Mg2Ir2P (P4/mbm)

This crystal was modelled from Mg2Ru2P (P4/mbm) by replacing Ru by Ir.

How was it computed?
We optimised the atoms and lattice with plane-wave r2SCAN in our DFT code, keeping the symmetry. For comparison we relaxed it with the hybrid HSE06 (our DFT code), PBEsol (our DFT code) and the machine-learned potential PET-OMat-S.

Computing times, on virtual CPUs of a shared AMD EPYC server
Method | k-points | One run
r2SCAN (our DFT code) | 5×5×7 | 36 s on 1 CPU
r2SCAN (VASP) | 5×5×7 | not given
PBEsol (our DFT code) | 5×5×7 | 19 s on 1 CPU
r2SCAN+SOC (our DFT code) | 5×5×7 | 58 s on 1 CPU
TM (VASP) | 5×5×7 | not given
HSE06 (our DFT code) | 5×5×7 | 40 s on 4 CPUs
HSEsol (our DFT code) | 5×5×7 | 40 s on 4 CPUs
PET-OMat-S | n/a | under 1 s on 1 CPU
One run is the wall time to compute the 10-atom cell from scratch, at fixed geometry with those k-points, plus any analysis of its bands, orbitals and charges, which differs between methods.

A machine-learned potential finds that this structure, once disturbed, distorts and gains at least 55 meV per atom. The formation energy's elemental references include orthorhombic P. HSE06 tends to make a metal's bands too wide and its moments too large, so a GGA is often nearer to measurement. The density of states is a broadened average over interpolated bands, and can be 20% or more from the value at the Fermi level itself.

Where are the atoms?
The crystal is tetragonal, P4/mbm (No. 127), with a = 6.062 Å, c = 4.356 Å. Its sites are Mg 4g (0.338, 0.162, 0); P 2b (0, 0, 1/2); Ir 4h (0.155, 0.345, 1/2).

What is known of its stability?
At 0 K, PBEsol finds it unstable against strain.

What does the calculation predict?
Property | Method and value
Formation energy (eV/atom) | r2SCAN gives −0.487, HSE06 gives −0.540, PBEsol gives −0.418, PET-OMat-S gives −0.433
Volume per atom (Å³) | r2SCAN gives 16.01, HSE06 gives 15.93, PBEsol gives 15.91, PET-OMat-S gives 16.40
Density of states at E_F (states/eV per atom) | r2SCAN gives 0.51, HSE06 gives 0.35, PBEsol gives 0.55
Highest phonon at Γ (cm⁻¹) | PBEsol gives 422, PET-OMat-S gives 399

It has no band gap in r2SCAN. It has none in HSE06 or HSEsol either.